Crystal record: Sb2Al2NAs3 (P-4m2)

This crystal was derived from In2Al2PAs3 (P-4m2; itself made from InAs by substitution) by replacing P by N, then replacing In by Sb.

r2SCAN: meta-GGA DFT (VASP), gave the structure
HSE06: hybrid DFT (VASP), at the r2SCAN geometry
PBEsol: plane-wave DFT (VASP), relaxed for itself
SevenNet-l3i5: machine-learned potential, relaxed for itself

Computing times, on virtual CPUs of a shared Intel Xeon server
Method | k-points | One run
r2SCAN (VASP) | 10×10×4 | not given
r2SCAN (GPAW) | 10×10×4 | 6.2 min on 8 CPUs
PBEsol (VASP) | 10×10×4 | not given
LAK (VASP) | 10×10×4 | not given
TM (VASP) | 10×10×4 | not given
HSE06 (VASP) | 10×10×4 | not given
SevenNet-l3i5 | n/a | under 1 s on 1 CPU
One run is the wall time to compute the 8-atom cell from scratch, at fixed geometry with those k-points, plus any analysis of its bands, orbitals and charges, which differs between methods. HSE06 (VASP) takes its exact exchange from every second k-point along each axis.

A machine-learned potential finds that this structure, once disturbed, distorts and gains at least 79 meV per atom. HSE06 tends to make a metal's bands too wide and its moments too large, so a GGA is often nearer to measurement. The density of states is a broadened average over interpolated bands, and can be 20% or more from the value at the Fermi level itself.

data_Sb2Al2NAs3
_symmetry_space_group_name_H-M 'P-4m2'
_symmetry_Int_Tables_number 115
_cell_length_a 4.127
_cell_length_b 4.127
_cell_length_c 11.119
_cell_angle_alpha 90
_cell_angle_beta 90
_cell_angle_gamma 90
loop_
_atom_site_label
_atom_site_fract_x
_atom_site_fract_y
_atom_site_fract_z
Al1 0 0.5 0.3771
N1 0 0 0
As1 0.5 0.5 0.2536
As2 0 0 0.5
Sb1 0.5 0 0.0818

Formation energy (eV/atom): r2SCAN gives 0.070, PBEsol gives 0.120, SevenNet-l3i5 gives 0.031
Volume per atom (Å³): r2SCAN gives 23.67, PBEsol gives 23.47, SevenNet-l3i5 gives 24.16
Density of states at E_F (states/eV per atom): r2SCAN gives 0.41, HSE06 gives 0.33, PBEsol gives 0.41

It has no band gap in r2SCAN. It has none in HSE06 either.

At 0 K, PBEsol finds it unstable, with imaginary vibration at the zone centre (down to 160i cm⁻¹). In r2SCAN it is unstable against its elements.